Computed properties of Ta2AgCl12 (P-1)

Ta2AgCl12 was derived from Ta2AgF12 (P-1) by replacing F by Cl.

Method
We optimised the atoms and lattice with plane-wave r2SCAN+D3(BJ), keeping the symmetry. For comparison we relaxed it with the hybrid HSE06+D3(BJ) and rVV10.

Computing times, on virtual CPUs of a shared AMD EPYC server
Method | k-points | One run
r2SCAN+D3(BJ) | 6×6×3 | 1.8 min on 2 CPUs
rVV10 | 6×6×3 | 2.5 min on 1 CPU
HSE06+D3(BJ) | 6×6×3 | 83 s on 8 CPUs
One run is the wall time to compute the 15-atom cell from scratch, at fixed geometry with those k-points, plus any analysis of its bands, orbitals and charges, which differs between methods.

HSE06+D3(BJ): In tests on layered crystals, this functional made a layer's own lattice about 1% too small, and put the layers about 3% too close. HSE06+D3(BJ) tends to make a metal's bands too wide and its moments too large, so a GGA is often nearer to measurement. The density of states is a broadened average over interpolated bands, and can be 20% or more from the value at the Fermi level itself.

Structure
The crystal is triclinic (P-1). Its primitive cell in POSCAR format:
Ta2AgCl12
1.0
6.2382 -0.0739 0.0988
2.9333 5.8584 0.0569
0.426 2.8367 10.3377
Cl Ag Ta
12 1 2
Direct
0.1726 0.258 0.272
0.8274 0.742 0.728
0.2129 0.2547 0.9483
0.7871 0.7453 0.0517
0.2018 0.2608 0.6337
0.7982 0.7392 0.3663
0.29 0.7367 0.8757
0.71 0.2633 0.1243
0.2837 0.7562 0.5547
0.7163 0.2438 0.4453
0.3509 0.7067 0.222
0.6491 0.2933 0.778
0 0 0
0.2301 0.5126 0.7348
0.7699 0.4874 0.2652

Properties
Property | r2SCAN+D3(BJ) | HSE06+D3(BJ) | rVV10
Formation energy (eV/atom) | −1.394 | −1.240 | −1.339
Volume per atom (Å³) | 25.31 | 24.97 | 25.31
Bulk modulus (GPa) | n/a | n/a | 19
Density of states within 0.4 eV of E_F (states/eV per atom) | 0.20 | 0.18 | 0.26
Shear modulus (GPa) | n/a | n/a | 10
Highest phonon at Γ (cm⁻¹) | 409 | n/a | 388

It has no band gap in r2SCAN+D3(BJ), and the states at the Fermi level are mainly Cl p and Ag d. It has none in HSE06+D3(BJ) either.

Stability
At 0 K, r2SCAN+D3(BJ) finds no imaginary vibration at the zone centre.